Relaxed structures: Re3MoO12

The amount of H in Re3MoO12 was varied, by putting it in place of one O atom (site 5 of 7) in cells of 32 and 16 atoms. In each cell the atoms and the lattice relaxed.

H substituting for O (site 5 of 7) in Re3MoO12 (Cmmm), 4.17% H, relaxed in LDA (VASP):
{"group": "Cmmm", "cell": {"a": 7.504, "b": 15.008, "c": 7.497}, "sites": [["H", "2b", 0, 0.5, 0], ["Mo", "4k", 0, 0, 0.2493], ["O", "2a", 0, 0, 0], ["O", "2c", 0, 0.5, 0.5], ["O", "2d", 0, 0, 0.5], ["O", "4i", 0, 0.2468, 0], ["O", "4j", 0, 0.2547, 0.5], ["O", "8m", 0.25, 0.25, 0.2503], ["O", "8n", 0, 0.1258, 0.254], ["O", "8n", 0, 0.3759, 0.2401], ["O", "8o", 0.246, 0.5, 0.2435], ["Re", "4l", 0, 0.5, 0.2529], ["Re", "8n", 0, 0.2497, 0.2497]]}

H substituting for O (site 5 of 7) in Re3MoO12 (Cmmm), 8.33% H, relaxed in LDA (VASP):
16
Lattice="-3.7506 0 0 0 -7.5052 0 0 -3.7526 7.5061" pbc="T T T"
O 0 -5.581 0
H -1.875 -3.753 0
Re 0 -3.753 0
O 0 -1.925 0
O -1.875 0 0
Mo 0 0 0
O 0 -3.753 1.841
O 0 -7.505 1.881
Re 0 -7.505 3.742
O -1.875 -3.753 3.73
O -1.875 -7.505 3.776
O 0 -5.629 3.753
Re 0 -3.753 3.764
O 0 -1.876 3.753
O 0 -3.753 5.625
O 0 -7.505 5.665
